Relaxed structures: TiCo2Al

In TiCo2Al, every Ti atom was replaced by Nb, Mo or Ta. Each began in the structure of TiCo2Al, and the atoms and the lattice relaxed within its symmetry.

TiCo2Al (P4/mmm), spin-polarized, relaxed in PBEsol (our DFT code):
{"group": "P4/mmm", "cell": {"a": 4.062, "c": 2.898}, "sites": [["Al", "1c", 0.5, 0.5, 0], ["Co", "2e", 0, 0.5, 0.5], ["Ti", "1a", 0, 0, 0]]}

TiCo2Al (P4/mmm), spin-polarized, relaxed in PW91 (VASP):
{"group": "P4/mmm", "cell": {"a": 4.107, "c": 2.934}, "sites": [["Al", "1c", 0.5, 0.5, 0], ["Co", "2e", 0, 0.5, 0.5], ["Ti", "1a", 0, 0, 0]]}

NbCo2Al (P4/mmm), spin-polarized, relaxed in PBEsol (our DFT code):
{"group": "P4/mmm", "cell": {"a": 4.2, "c": 2.9}, "sites": [["Al", "1c", 0.5, 0.5, 0], ["Co", "2e", 0, 0.5, 0.5], ["Nb", "1a", 0, 0, 0]]}

NbCo2Al (P4/mmm), spin-polarized, relaxed in PW91 (VASP):
{"group": "P4/mmm", "cell": {"a": 4.24, "c": 2.941}, "sites": [["Al", "1c", 0.5, 0.5, 0], ["Co", "2e", 0, 0.5, 0.5], ["Nb", "1a", 0, 0, 0]]}

NbCo2Al (P4/mmm), spin-polarized, relaxed in r2SCAN (our DFT code):
{"group": "P4/mmm", "cell": {"a": 4.212, "c": 2.973}, "sites": [["Al", "1c", 0.5, 0.5, 0], ["Co", "2e", 0, 0.5, 0.5], ["Nb", "1a", 0, 0, 0]]}

MoCo2Al (P4/mmm), spin-polarized, unstable to distortion according to a learned potential, relaxed in PBEsol (our DFT code):
{"group": "P4/mmm", "cell": {"a": 4.254, "c": 2.692}, "sites": [["Al", "1c", 0.5, 0.5, 0], ["Co", "2e", 0, 0.5, 0.5], ["Mo", "1a", 0, 0, 0]]}

MoCo2Al (P4/mmm), spin-polarized, unstable to distortion according to a learned potential, relaxed in PW91 (VASP):
{"group": "P4/mmm", "cell": {"a": 4.303, "c": 2.723}, "sites": [["Al", "1c", 0.5, 0.5, 0], ["Co", "2e", 0, 0.5, 0.5], ["Mo", "1a", 0, 0, 0]]}

MoCo2Al (P4/mmm), spin-polarized, unstable to distortion according to a learned potential, relaxed in r2SCAN (our DFT code) (doubtful):
{"group": "P4/mmm", "cell": {"a": 4.161, "c": 2.927}, "sites": [["Al", "1c", 0.5, 0.5, 0], ["Co", "2e", 0, 0.5, 0.5], ["Mo", "1a", 0, 0, 0]]}

TaCo2Al (P4/mmm), spin-polarized, relaxed in PBEsol (our DFT code):
{"group": "P4/mmm", "cell": {"a": 4.161, "c": 2.955}, "sites": [["Al", "1c", 0.5, 0.5, 0], ["Co", "2e", 0, 0.5, 0.5], ["Ta", "1a", 0, 0, 0]]}

TaCo2Al (P4/mmm), spin-polarized, relaxed in PW91 (VASP):
{"group": "P4/mmm", "cell": {"a": 4.205, "c": 2.995}, "sites": [["Al", "1c", 0.5, 0.5, 0], ["Co", "2e", 0, 0.5, 0.5], ["Ta", "1a", 0, 0, 0]]}

TaCo2Al (P4/mmm), spin-polarized, relaxed in r2SCAN (our DFT code):
{"group": "P4/mmm", "cell": {"a": 4.201, "c": 2.974}, "sites": [["Al", "1c", 0.5, 0.5, 0], ["Co", "2e", 0, 0.5, 0.5], ["Ta", "1a", 0, 0, 0]]}

MoCo2Al (P4/mmm), held on the lattice of TiCo2Al, spin-polarized, relaxed in PBEsol (our DFT code):
{"group": "P4/mmm", "cell": {"a": 4.062, "c": 2.898}, "sites": [["Al", "1c", 0.5, 0.5, 0], ["Co", "2e", 0, 0.5, 0.5], ["Mo", "1a", 0, 0, 0]]}

MoCo2Al (P4/mmm), held on the lattice of TiCo2Al, spin-polarized, relaxed in PW91 (VASP):
{"group": "P4/mmm", "cell": {"a": 4.106, "c": 2.934}, "sites": [["Al", "1c", 0.5, 0.5, 0], ["Co", "2e", 0, 0.5, 0.5], ["Mo", "1a", 0, 0, 0]]}

MoCo2Al (P4/mmm), held on the lattice of TiCo2Al, spin-polarized, relaxed in r2SCAN (our DFT code):
{"group": "P4/mmm", "cell": {"a": 4.103, "c": 2.917}, "sites": [["Al", "1c", 0.5, 0.5, 0], ["Co", "2e", 0, 0.5, 0.5], ["Mo", "1a", 0, 0, 0]]}
